Relaxed structures: CdO

In CdO, one O atom in 16 was replaced by H, N or F. All runs used one cell of 32 atoms, in which the atoms and the lattice relaxed.

H substituting for O in CdO (Fm-3m), 1 in 16, relaxed in PBE (Quantum ESPRESSO):
{"group": "Im-3m", "cell": {"a": 9.577}, "sites": [["Cd", "8c", 0.25, 0.25, 0.25], ["Cd", "12d", 0, 0.25, 0.5], ["Cd", "12e", 0, 0, 0.2535], ["H", "2a", 0, 0, 0], ["O", "6b", 0, 0, 0.5], ["O", "24h", 0, 0.2473, 0.2473]]}
